Relaxed structures: Y2AlBN4

In Y2AlBN4, every Al atom was replaced by Sc or In. Each began in the structure of Y2AlBN4, and the atoms and the lattice relaxed within its symmetry.

Y2AlBN4 (Cm), unstable to distortion according to a learned potential, relaxed in r2SCAN+rVV10 (VASP):
{"group": "Cm", "cell": {"a": 11.082, "b": 3.427, "c": 6.186, "beta": 117.03}, "sites": [["Al", "2a", 0.4076, 0, 0.7364], ["B", "2a", 0.2916, 0.5, 0.4291], ["N", "2a", 0.2261, 0, 0.5352], ["N", "2a", 0.2523, 0.5, 0.1766], ["N", "2a", 0.4332, 0, 0.044], ["N", "2a", 0.4441, 0.5, 0.6253], ["Y", "2a", 0.206, 0, 0.9275], ["Y", "2a", 0.4991, 0.5, 0.286]]}

Y2ScBN4 (Cm), relaxed in PBE (VASP):
{"group": "Cm", "cell": {"a": 11.856, "b": 3.89, "c": 7.21, "beta": 123.39}, "sites": [["B", "2a", 0.3493, 0.5, 0.2941], ["N", "2a", 0.185, 0, 0.7699], ["N", "2a", 0.2803, 0.5, 0.3937], ["N", "2a", 0.4324, 0, 0.8101], ["N", "2a", 0.4339, 0.5, 0.2226], ["Sc", "2a", 0.373, 0, 0.0215], ["Y", "2a", 0.2065, 0, 0.4957], ["Y", "2a", 0.4996, 0.5, 0.7524]]}

Y2ScBN4 (Cm), relaxed in r2SCAN+rVV10 (VASP) (doubtful: it relaxed to a cell whose proportions differ from the given one's by over 8%):
{"group": "Cm", "cell": {"a": 11.935, "b": 3.872, "c": 6.696, "beta": 123.33}, "sites": [["B", "2a", 0.3272, 0.5, 0.266], ["N", "2a", 0.2038, 0, 0.813], ["N", "2a", 0.2483, 0.5, 0.3502], ["N", "2a", 0.4341, 0, 0.7939], ["N", "2a", 0.4414, 0.5, 0.2659], ["Sc", "2a", 0.3941, 0, 0.0509], ["Y", "2a", 0.0028, 0, 0.726], ["Y", "2a", 0.2082, 0, 0.4942]]}

Y2InBN4 (Cm), unstable to distortion according to a learned potential, relaxed in r2SCAN+rVV10 (VASP):
{"group": "Cm", "cell": {"a": 12.157, "b": 3.801, "c": 7.358, "beta": 124.8}, "sites": [["B", "2a", 0.3474, 0.5, 0.2979], ["In", "2a", 0.3723, 0, 0.0206], ["N", "2a", 0.1765, 0, 0.7499], ["N", "2a", 0.2814, 0.5, 0.3937], ["N", "2a", 0.4317, 0.5, 0.2315], ["N", "2a", 0.4403, 0, 0.8167], ["Y", "2a", 0.0036, 0, 0.7537], ["Y", "2a", 0.2069, 0, 0.496]]}

Y2ScBN4 (Cm), held on the lattice of Y2AlBN4, relaxed in PBE (VASP):
{"group": "Cm", "cell": {"a": 11.205, "b": 3.472, "c": 6.207, "beta": 117.43}, "sites": [["B", "2a", 0.3023, 0.5, 0.3853], ["N", "2a", 0.1927, 0.5, 0.1586], ["N", "2a", 0.2293, 0, 0.6045], ["N", "2a", 0.4248, 0, 0.0807], ["N", "2a", 0.4375, 0.5, 0.5586], ["Sc", "2a", 0.4196, 0, 0.7445], ["Y", "2a", 0.0397, 0, 0.2894], ["Y", "2a", 0.2141, 0, 0.9384]]}

Y2ScBN4 (Cm), held on the lattice of Y2AlBN4, relaxed in r2SCAN+rVV10 (VASP):
{"group": "Cm", "cell": {"a": 11.082, "b": 3.426, "c": 6.186, "beta": 117.04}, "sites": [["B", "2a", 0.302, 0.5, 0.3874], ["N", "2a", 0.1917, 0.5, 0.1621], ["N", "2a", 0.2304, 0, 0.6034], ["N", "2a", 0.423, 0, 0.0795], ["N", "2a", 0.4383, 0.5, 0.5576], ["Sc", "2a", 0.4216, 0, 0.7465], ["Y", "2a", 0.0411, 0, 0.2883], ["Y", "2a", 0.212, 0, 0.9352]]}
